Ta2WNb3C3N3 (P31m)

This crystal was built from TaNbCN (P3m1; itself made from NbN by substitution) by replacing 33.3% of the Ta by W in an ordered pattern.

How was it computed?
r2SCAN: meta-GGA DFT (VASP), gave the structure
PET-OMat-S: machine-learned potential, relaxed for itself

Computing times, on virtual CPUs of a shared Intel Xeon server
Method | k-points | One run
r2SCAN (VASP) | 7×7×6 | not given
r2SCAN (GPAW) | 7×7×6 | 5.4 min on 8 CPUs
r2SCAN+rVV10 (VASP) | 7×7×6 | not given
PET-OMat-S | n/a | under 1 s on 1 CPU
One run is the wall time to compute the 12-atom cell from scratch, at fixed geometry with those k-points, plus any analysis of its bands, orbitals and charges, which differs between methods.

The formation energy's elemental references include diamond-cubic C. The density of states is a broadened average over interpolated bands, and can be 20% or more from the value at the Fermi level itself.

Where are the atoms?
The crystal is trigonal (P31m). Its primitive cell in extended XYZ format, in Å:
12
Lattice="4.5019 -2.5992 0 0 5.1983 0 0 0 5.5134" pbc="T T T"
C 0.014 0.008 5.494
C 2.987 0.008 5.494
C 1.501 2.583 5.494
N 0.018 0.01 2.778
N 2.983 0.01 2.778
N 1.501 2.578 2.778
Nb 0.001 1.732 1.347
Nb 3.001 1.732 1.347
Nb 1.501 -0.866 1.347
W 1.501 0.866 4.186
Ta 0 3.466 4.154
Ta 3.001 -1.733 4.154

What does the calculation predict?
Method | Formation energy (eV/atom) | Volume per atom (Å³) | Bulk modulus (GPa) | Density of states within 0.4 eV of E_F (states/eV per atom)
r2SCAN | −0.859 | 10.75 | n/a | 0.35
PET-OMat-S | −0.697 | 10.90 | 314 | n/a

It has no band gap in r2SCAN, and the states at the Fermi level are mainly Nb d and Ta d.

What is known of its stability?
At 0 K, PET-OMat-S finds no imaginary vibration in a supercell of 48 atoms.